Relaxed structures: CaZrIr2Al

Films of CaZrIr2Al with (100) faces were cut to different thicknesses. Each has the bulk's composition, and bare surfaces. The in-plane lattice was held at the bulk's, and all atoms relaxed.

CaZrIr2Al (I-4m2), relaxed in PBEsol:
{"group": "I-4m2", "cell": {"a": 4.188, "c": 11.304}, "sites": [["Al", "2d", 0, 0.5, 0.75], ["Ca", "2a", 0, 0, 0], ["Ir", "4e", 0, 0, 0.3878], ["Zr", "2c", 0, 0.5, 0.25]]}

The (100) surface of CaZrIr2Al (I-4m2), 4.2 Å film, relaxed in r2SCAN:
10
Lattice="4.2214 0 0 0 11.3396 0 0 0 15.094" pbc="T T F"
Zr 0 2.633 6.25
Ca 2.111 5.868 6.454
Al 0 8.749 6.781
Ir 2.111 1.147 6.857
Ir 2.111 9.952 6.979
Ir 0 4.282 8.115
Ir 0 6.817 8.237
Al 2.111 3.079 8.313
Ca 0 0.198 8.64
Zr 2.111 8.303 8.844

The (100) surface of CaZrIr2Al (I-4m2), 4.2 Å film, relaxed in PBEsol:
10
Lattice="4.1883 0 0 0 11.3041 0 0 0 15.094" pbc="T T F"
Zr 0 2.641 6.289
Ca 2.094 5.815 6.493
Al 0 8.713 6.726
Ir 2.094 1.157 6.871
Ir 2.094 9.934 6.937
Ir 0 4.282 8.157
Ir 0 6.809 8.223
Al 2.094 3.061 8.368
Ca 0 0.163 8.601
Zr 2.094 8.293 8.805

The (100) surface of CaZrIr2Al (I-4m2), 6.3 Å film, relaxed in r2SCAN:
15
Lattice="4.2214 0 0 0 11.3396 0 0 0 17.1881" pbc="T T F"
Zr 0 2.699 6.453
Ir 2.111 9.998 6.471
Ir 2.111 1.206 6.647
Al 0 8.68 6.579
Ca 2.111 5.744 6.779
Ca 0 0.029 8.594
Al 2.111 2.757 8.594
Ir 0 4.298 8.594
Ir 0 6.975 8.594
Zr 2.111 8.665 8.594
Ca 2.111 5.744 10.409
Ir 2.111 1.206 10.541
Al 0 8.68 10.609
Zr 0 2.699 10.735
Ir 2.111 9.998 10.717

The (100) surface of CaZrIr2Al (I-4m2), 6.3 Å film, relaxed in PBEsol:
15
Lattice="4.1883 0 0 0 11.3041 0 0 0 17.1881" pbc="T T F"
Zr 0 2.692 6.471
Ir 2.094 9.979 6.489
Al 0 8.645 6.577
Ir 2.094 1.203 6.659
Ca 2.094 5.713 6.802
Ca 0 0.026 8.594
Al 2.094 2.758 8.594
Ir 0 4.297 8.594
Ir 0 6.954 8.594
Zr 2.094 8.631 8.594
Ca 2.094 5.713 10.386
Ir 2.094 1.203 10.529
Al 0 8.645 10.611
Zr 0 2.692 10.717
Ir 2.094 9.979 10.7

The (100) surface of CaZrIr2Al (I-4m2), 8.4 Å film, relaxed in r2SCAN:
20
Lattice="4.2214 0 0 0 11.3396 0 0 0 19.2821" pbc="T T F"
Zr 0 2.652 6.375
Al 0 8.688 6.616
Ir 2.111 9.962 6.571
Ir 2.111 1.164 6.704
Ca 2.111 5.799 6.681
Ir 0 4.363 8.367
Al 2.111 2.836 8.507
Ir 0 6.966 8.516
Ca 0 0.014 8.632
Zr 2.111 8.583 8.671
Zr 0 2.913 10.611
Ca 2.111 5.684 10.65
Ir 2.111 1.297 10.766
Al 0 8.506 10.775
Ir 2.111 10.033 10.915
Ca 0 0.13 12.601
Ir 0 6.834 12.578
Al 2.111 3.018 12.666
Ir 0 4.292 12.711
Zr 2.111 8.322 12.907

The (100) surface of CaZrIr2Al (I-4m2), 8.4 Å film, relaxed in PBEsol:
20
Lattice="4.1883 0 0 0 11.3041 0 0 0 19.2821" pbc="T T F"
Zr 0 2.653 6.404
Al 0 8.654 6.621
Ir 2.094 9.945 6.589
Ir 2.094 1.166 6.72
Ca 2.094 5.764 6.725
Ir 0 4.353 8.39
Al 2.094 2.825 8.532
Ir 0 6.941 8.528
Ca 0 0.013 8.633
Zr 2.094 8.553 8.67
Zr 0 2.901 10.613
Ca 2.094 5.665 10.649
Ir 2.094 1.289 10.754
Al 0 8.477 10.75
Ir 2.094 10.005 10.893
Ca 0 0.112 12.557
Ir 0 6.818 12.562
Al 2.094 3.002 12.661
Ir 0 4.293 12.694
Zr 2.094 8.305 12.878
